Relaxed structures: B7N5P2

The amount of Si in B7N5P2 was varied, by putting it in place of one P atom (site 2 of 2) in cells of 56 and 28 atoms. In each cell the atoms and the lattice relaxed.

B7N5P2 (R3m), relaxed in r2SCAN+D4:
{"group": "R3m", "cell": {"a": 2.732, "c": 47.85}, "sites": [["B", "3a", 0, 0, 0.145], ["B", "3a", 0, 0, 0.2899], ["B", "3a", 0, 0, 0.4189], ["B", "3a", 0, 0, 0.5802], ["B", "3a", 0, 0, 0.7093], ["B", "3a", 0, 0, 0.8546], ["B", "3a", 0, 0, 0.9995], ["N", "3a", 0, 0, 0.2574], ["N", "3a", 0, 0, 0.3865], ["N", "3a", 0, 0, 0.6769], ["N", "3a", 0, 0, 0.8218], ["N", "3a", 0, 0, 0.9672], ["P", "3a", 0, 0, 0.1037], ["P", "3a", 0, 0, 0.5391]]}

B7N5P2 (R3m), relaxed in HSE06:
{"group": "R3m", "cell": {"a": 2.731, "c": 47.726}, "sites": [["B", "3a", 0, 0, 0.145], ["B", "3a", 0, 0, 0.2899], ["B", "3a", 0, 0, 0.419], ["B", "3a", 0, 0, 0.5803], ["B", "3a", 0, 0, 0.7094], ["B", "3a", 0, 0, 0.8546], ["B", "3a", 0, 0, 0.9996], ["N", "3a", 0, 0, 0.2574], ["N", "3a", 0, 0, 0.3865], ["N", "3a", 0, 0, 0.6769], ["N", "3a", 0, 0, 0.8219], ["N", "3a", 0, 0, 0.9671], ["P", "3a", 0, 0, 0.1036], ["P", "3a", 0, 0, 0.539]]}

Si substituting for P (site 2 of 2) in B7N5P2 (R3m), 12.5% Si, relaxed in r2SCAN (doubtful: the k-mesh, or the interpolation on it, may be too coarse):
{"group": "R3m", "cell": {"a": 5.439, "c": 48.446}, "sites": [["B", "3a", 0, 0, 0.0816], ["B", "3a", 0, 0, 0.209], ["B", "3a", 0, 0, 0.3538], ["B", "3a", 0, 0, 0.4999], ["B", "3a", 0, 0, 0.6439], ["B", "3a", 0, 0, 0.7904], ["B", "3a", 0, 0, 0.9184], ["B", "9b", 0.0002, 0.5001, 0.4997], ["B", "9b", 0.0005, 0.5002, 0.9183], ["B", "9b", 0.0012, 0.5006, 0.0812], ["B", "9b", 0.004, 0.502, 0.353], ["B", "9b", 0.1667, 0.3335, 0.9777], ["B", "9b", 0.1668, 0.3335, 0.5424], ["B", "9b", 0.1673, 0.3346, 0.1239], ["N", "3a", 0, 0, 0.177], ["N", "3a", 0, 0, 0.3215], ["N", "3a", 0, 0, 0.468], ["N", "3a", 0, 0, 0.7581], ["N", "3a", 0, 0, 0.8863], ["N", "9b", 0.0002, 0.5001, 0.8862], ["N", "9b", 0.0004, 0.5002, 0.4677], ["N", "9b", 0.0016, 0.5008, 0.321], ["N", "9b", 0.1668, 0.3336, 0.5104], ["N", "9b", 0.1678, 0.3356, 0.0918], ["P", "3a", 0, 0, 0.6031], ["P", "9b", 0.0004, 0.5002, 0.0393], ["P", "9b", 0.1669, 0.3338, 0.9367], ["Si", "3a", 0, 0, 0.0407]]}

Si substituting for P (site 2 of 2) in B7N5P2 (R3m), 12.5% Si, relaxed in PBEsol:
{"group": "R3m", "cell": {"a": 5.402, "c": 48.579}, "sites": [["B", "3a", 0, 0, 0.0821], ["B", "3a", 0, 0, 0.2089], ["B", "3a", 0, 0, 0.3534], ["B", "3a", 0, 0, 0.4999], ["B", "3a", 0, 0, 0.6438], ["B", "3a", 0, 0, 0.7906], ["B", "3a", 0, 0, 0.918], ["B", "9b", 0.0002, 0.5001, 0.4998], ["B", "9b", 0.0006, 0.5003, 0.9178], ["B", "9b", 0.0011, 0.5005, 0.0816], ["B", "9b", 0.0053, 0.5027, 0.3525], ["B", "9b", 0.1668, 0.3335, 0.5423], ["B", "9b", 0.1669, 0.3338, 0.9777], ["B", "9b", 0.1673, 0.3346, 0.1241], ["N", "3a", 0, 0, 0.1769], ["N", "3a", 0, 0, 0.3213], ["N", "3a", 0, 0, 0.468], ["N", "3a", 0, 0, 0.7583], ["N", "3a", 0, 0, 0.8861], ["N", "9b", 0.0003, 0.5001, 0.886], ["N", "9b", 0.0004, 0.5002, 0.4678], ["N", "9b", 0.0017, 0.5008, 0.3208], ["N", "9b", 0.1668, 0.3336, 0.5104], ["N", "9b", 0.1677, 0.3354, 0.0921], ["P", "3a", 0, 0, 0.6031], ["P", "9b", 0.0015, 0.5007, 0.0397], ["P", "9b", 0.1669, 0.3338, 0.9368], ["Si", "3a", 0, 0, 0.0411]]}

Si substituting for P (site 2 of 2) in B7N5P2 (R3m), 12.5% Si, relaxed in r2SCAN+D4 (doubtful: the k-mesh, or the interpolation on it, may be too coarse):
{"group": "R3m", "cell": {"a": 5.424, "c": 48.359}, "sites": [["B", "3a", 0, 0, 0.0816], ["B", "3a", 0, 0, 0.209], ["B", "3a", 0, 0, 0.3538], ["B", "3a", 0, 0, 0.4999], ["B", "3a", 0, 0, 0.6439], ["B", "3a", 0, 0, 0.7904], ["B", "3a", 0, 0, 0.9184], ["B", "9b", 0.0002, 0.5001, 0.4998], ["B", "9b", 0.0005, 0.5003, 0.9182], ["B", "9b", 0.0012, 0.5006, 0.0812], ["B", "9b", 0.004, 0.502, 0.3529], ["B", "9b", 0.1668, 0.3335, 0.5424], ["B", "9b", 0.1668, 0.3336, 0.9777], ["B", "9b", 0.1673, 0.3347, 0.1239], ["N", "3a", 0, 0, 0.177], ["N", "3a", 0, 0, 0.3214], ["N", "3a", 0, 0, 0.468], ["N", "3a", 0, 0, 0.7581], ["N", "3a", 0, 0, 0.8863], ["N", "9b", 0.0002, 0.5001, 0.8862], ["N", "9b", 0.0004, 0.5002, 0.4677], ["N", "9b", 0.0016, 0.5008, 0.321], ["N", "9b", 0.1668, 0.3336, 0.5104], ["N", "9b", 0.1678, 0.3356, 0.0918], ["P", "3a", 0, 0, 0.6031], ["P", "9b", 0.0005, 0.5003, 0.0394], ["P", "9b", 0.1669, 0.3338, 0.9367], ["Si", "3a", 0, 0, 0.0407]]}

Si substituting for P (site 2 of 2) in B7N5P2 (R3m), 12.5% Si, relaxed in HSE06:
{"group": "R3m", "cell": {"a": 5.446, "c": 48.026}, "sites": [["B", "3a", 0, 0, 0.0812], ["B", "3a", 0, 0, 0.2097], ["B", "3a", 0, 0, 0.3559], ["B", "3a", 0, 0, 0.5001], ["B", "3a", 0, 0, 0.6459], ["B", "3a", 0, 0, 0.7907], ["B", "3a", 0, 0, 0.9186], ["B", "9b", 0.0002, 0.5001, 0.7907], ["B", "9b", 0.0015, 0.5007, 0.2096], ["B", "9b", 0.1667, 0.3334, 0.6888], ["B", "9b", 0.1668, 0.3336, 0.8335], ["B", "9b", 0.1668, 0.3337, 0.4147], ["B", "9b", 0.1673, 0.3345, 0.2525], ["B", "9b", 0.1677, 0.3355, 0.98], ["N", "3a", 0, 0, 0.1135], ["N", "3a", 0, 0, 0.2423], ["N", "3a", 0, 0, 0.5322], ["N", "3a", 0, 0, 0.6784], ["N", "3a", 0, 0, 0.823], ["N", "9b", 0.0003, 0.5001, 0.8229], ["N", "9b", 0.0025, 0.5012, 0.2418], ["N", "9b", 0.1668, 0.3336, 0.447], ["N", "9b", 0.1669, 0.3338, 0.8658], ["N", "9b", 0.1673, 0.3346, 0.0122], ["P", "3a", 0, 0, 0.3969], ["P", "9b", 0.0005, 0.5002, 0.3967], ["P", "9b", 0.001, 0.5005, 0.9611], ["Si", "3a", 0, 0, 0.9596]]}

Si substituting for P (site 2 of 2) in B7N5P2 (R3m), 25% Si, relaxed in r2SCAN (doubtful: the k-mesh, or the interpolation on it, may be too coarse):
28
Lattice="-1.3576 2.3514 0 1.3576 2.3514 0 0 -1.5676 -32.4419" pbc="T T T"
N 0 3.135 -30.984
B 0 1.568 -30.465
N 0 1.568 -28.916
B 0 0 -28.405
Si 0 0 -26.318
B 0 3.135 -25.155
N 0 3.135 -23.622
B 0 1.568 -23.133
P 0 1.568 -21.144
B 0 0 -20.253
N 0 0 -18.7
B 0 3.135 -18.193
N 0 3.135 -16.64
B 0 1.568 -16.127
N 0 1.568 -14.574
B 0 0 -14.064
N 0 0 -12.506
B 0 3.135 -12.001
P 0 3.135 -10.019
B 0 1.568 -9.145
N 0 1.568 -7.577
B 0 0 -7.087
P 0 0 -5.102
B 0 3.135 -4.214
N 0 3.135 -2.666
B 0 1.568 -2.152
N 0 1.568 -0.607
B 0 0 -0.087

Si substituting for P (site 2 of 2) in B7N5P2 (R3m), 25% Si, relaxed in PBEsol:
28
Lattice="-1.3459 2.3311 0 1.3459 2.3311 0 0 -1.5541 -32.6071" pbc="T T T"
N 0 3.108 -31.152
B 0 1.554 -30.64
N 0 1.554 -29.082
B 0 0 -28.585
Si 0 0 -26.485
B 0 3.108 -25.244
N 0 3.108 -23.72
B 0 1.554 -23.229
P 0 1.554 -21.244
B 0 0 -20.322
N 0 0 -18.777
B 0 3.108 -18.273
N 0 3.108 -16.717
B 0 1.554 -16.208
N 0 1.554 -14.652
B 0 0 -14.146
N 0 0 -12.583
B 0 3.108 -12.085
P 0 3.108 -10.096
B 0 1.554 -9.173
N 0 1.554 -7.616
B 0 0 -7.133
P 0 0 -5.142
B 0 3.108 -4.209
N 0 3.108 -2.669
B 0 1.554 -2.159
N 0 1.554 -0.61
B 0 0 -0.095

Si substituting for P (site 2 of 2) in B7N5P2 (R3m), 25% Si, relaxed in r2SCAN+D4 (doubtful: the k-mesh, or the interpolation on it, may be too coarse):
28
Lattice="-1.3522 2.3422 0 1.3522 2.3422 0 0 -1.5614 -32.4299" pbc="T T T"
N 0 3.123 -30.978
B 0 1.561 -30.462
N 0 1.561 -28.913
B 0 0 -28.405
Si 0 0 -26.318
B 0 3.123 -25.133
N 0 3.123 -23.605
B 0 1.561 -23.114
P 0 1.561 -21.132
B 0 0 -20.238
N 0 0 -18.688
B 0 3.123 -18.183
N 0 3.123 -16.632
B 0 1.561 -16.12
N 0 1.561 -14.569
B 0 0 -14.06
N 0 0 -12.503
B 0 3.123 -12
P 0 3.123 -10.02
B 0 1.561 -9.133
N 0 1.561 -7.572
B 0 0 -7.082
P 0 0 -5.103
B 0 3.123 -4.211
N 0 3.123 -2.666
B 0 1.561 -2.154
N 0 1.561 -0.61
B 0 0 -0.092
